Relaxed structures: HgCu4

A uniaxial stress strained HgCu4 along [110]. Positive strain is tensile. Indices refer to the conventional cell of the ordered crystal (I4/m). On the cubic axes of the simpler crystal in which Cu and Hg aren't told apart, [110] is of the type <210>. The atoms and the rest of the lattice relaxed, so that the only stress is the imposed one.

HgCu4 (I4/m), relaxed in SG4 (VASP):
{"group": "I4/m", "cell": {"a": 5.974, "c": 3.69}, "sites": [["Cu", "8h", 0.0943, 0.6895, 0.5], ["Hg", "2a", 0, 0, 0]]}

HgCu4 (I4/m), -2% uniaxial strain along [110], relaxed in r2SCAN (our DFT code):
{"group": "C2/m", "cell": {"a": 8.324, "b": 3.747, "c": 5.924, "beta": 134.06}, "sites": [["Cu", "4i", 0.0909, 0.5, 0.7795], ["Cu", "4i", 0.1908, 0, 0.597], ["Hg", "2a", 0, 0, 0]]}

HgCu4 (I4/m), -2% uniaxial strain along [110], relaxed in PBEsol (our DFT code):
{"group": "C2/m", "cell": {"a": 8.255, "b": 3.742, "c": 5.871, "beta": 134.03}, "sites": [["Cu", "4i", 0.0909, 0.5, 0.7806], ["Cu", "4i", 0.1918, 0, 0.5985], ["Hg", "2a", 0, 0, 0]]}

HgCu4 (I4/m), -2% uniaxial strain along [110], relaxed in SG4 (VASP):
{"group": "C2/m", "cell": {"a": 8.278, "b": 3.751, "c": 5.884, "beta": 134.04}, "sites": [["Cu", "4i", 0.0911, 0.5, 0.7809], ["Cu", "4i", 0.1918, 0, 0.5985], ["Hg", "2a", 0, 0, 0]]}

HgCu4 (I4/m), -1% uniaxial strain along [110], relaxed in r2SCAN (our DFT code):
{"group": "C2/m", "cell": {"a": 8.409, "b": 3.715, "c": 5.972, "beta": 134.57}, "sites": [["Cu", "4i", 0.0926, 0.5, 0.781], ["Cu", "4i", 0.1896, 0, 0.5953], ["Hg", "2a", 0, 0, 0]]}

HgCu4 (I4/m), -1% uniaxial strain along [110], relaxed in PBEsol (our DFT code):
{"group": "C2/m", "cell": {"a": 8.34, "b": 3.712, "c": 5.92, "beta": 134.58}, "sites": [["Cu", "4i", 0.0924, 0.5, 0.782], ["Cu", "4i", 0.1906, 0, 0.5968], ["Hg", "2a", 0, 0, 0]]}

HgCu4 (I4/m), -1% uniaxial strain along [110], relaxed in SG4 (VASP):
{"group": "C2/m", "cell": {"a": 8.363, "b": 3.72, "c": 5.934, "beta": 134.58}, "sites": [["Cu", "4i", 0.0926, 0.5, 0.7823], ["Cu", "4i", 0.1907, 0, 0.5967], ["Hg", "2a", 0, 0, 0]]}

HgCu4 (I4/m), +1% uniaxial strain along [110], relaxed in r2SCAN (our DFT code):
{"group": "C2/m", "cell": {"a": 8.47, "b": 3.67, "c": 6.025, "beta": 134.61}, "sites": [["Cu", "4i", 0.0939, 0.5, 0.7812], ["Cu", "4i", 0.1885, 0, 0.5924], ["Hg", "2a", 0, 0, 0]]}

HgCu4 (I4/m), +1% uniaxial strain along [110], relaxed in PBEsol (our DFT code):
{"group": "C2/m", "cell": {"a": 8.412, "b": 3.661, "c": 5.98, "beta": 134.65}, "sites": [["Cu", "4i", 0.094, 0.5, 0.7824], ["Cu", "4i", 0.1894, 0, 0.5936], ["Hg", "2a", 0, 0, 0]]}

HgCu4 (I4/m), +1% uniaxial strain along [110], relaxed in SG4 (VASP):
{"group": "C2/m", "cell": {"a": 8.436, "b": 3.666, "c": 5.996, "beta": 134.64}, "sites": [["Cu", "4i", 0.0943, 0.5, 0.7827], ["Cu", "4i", 0.1894, 0, 0.5934], ["Hg", "2a", 0, 0, 0]]}

HgCu4 (I4/m), +2% uniaxial strain along [110], relaxed in r2SCAN (our DFT code):
{"group": "C2/m", "cell": {"a": 8.463, "b": 3.644, "c": 6.053, "beta": 134.3}, "sites": [["Cu", "4i", 0.0938, 0.5, 0.7798], ["Cu", "4i", 0.1883, 0, 0.5905], ["Hg", "2a", 0, 0, 0]]}

HgCu4 (I4/m), +2% uniaxial strain along [110], relaxed in PBEsol (our DFT code):
{"group": "C2/m", "cell": {"a": 8.397, "b": 3.639, "c": 6.002, "beta": 134.29}, "sites": [["Cu", "4i", 0.0939, 0.5, 0.7811], ["Cu", "4i", 0.1894, 0, 0.5919], ["Hg", "2a", 0, 0, 0]]}

HgCu4 (I4/m), +2% uniaxial strain along [110], relaxed in SG4 (VASP):
{"group": "C2/m", "cell": {"a": 8.424, "b": 3.643, "c": 6.019, "beta": 134.29}, "sites": [["Cu", "4i", 0.0942, 0.5, 0.7815], ["Cu", "4i", 0.1893, 0, 0.5917], ["Hg", "2a", 0, 0, 0]]}

HgCu4 (I4/m), +2% uniaxial strain along [110], relaxed in HSE06 (our DFT code):
{"group": "C2/m", "cell": {"a": 8.487, "b": 3.759, "c": 6.026, "beta": 133.95}, "sites": [["Cu", "4i", 0.0936, 0.5, 0.7826], ["Cu", "4i", 0.1911, 0, 0.5955], ["Hg", "2a", 0, 0, 0]]}

HgCu4 (I4/m), +2% uniaxial strain along [110], other dimensions held, relaxed in r2SCAN (our DFT code):
{"group": "C2/m", "cell": {"a": 8.495, "b": 3.689, "c": 6.067, "beta": 134.43}, "sites": [["Cu", "4i", 0.0931, 0.5, 0.7794], ["Cu", "4i", 0.1884, 0, 0.5917], ["Hg", "2a", 0, 0, 0]]}

HgCu4 (I4/m), +2% uniaxial strain along [110], other dimensions held, relaxed in PBEsol (our DFT code):
{"group": "C2/m", "cell": {"a": 8.424, "b": 3.685, "c": 6.017, "beta": 134.43}, "sites": [["Cu", "4i", 0.093, 0.5, 0.7807], ["Cu", "4i", 0.1895, 0, 0.5932], ["Hg", "2a", 0, 0, 0]]}

HgCu4 (I4/m), +2% uniaxial strain along [110], other dimensions held, relaxed in SG4 (VASP):
{"group": "C2/m", "cell": {"a": 8.448, "b": 3.69, "c": 6.034, "beta": 134.43}, "sites": [["Cu", "4i", 0.0935, 0.5, 0.7812], ["Cu", "4i", 0.1895, 0, 0.5928], ["Hg", "2a", 0, 0, 0]]}
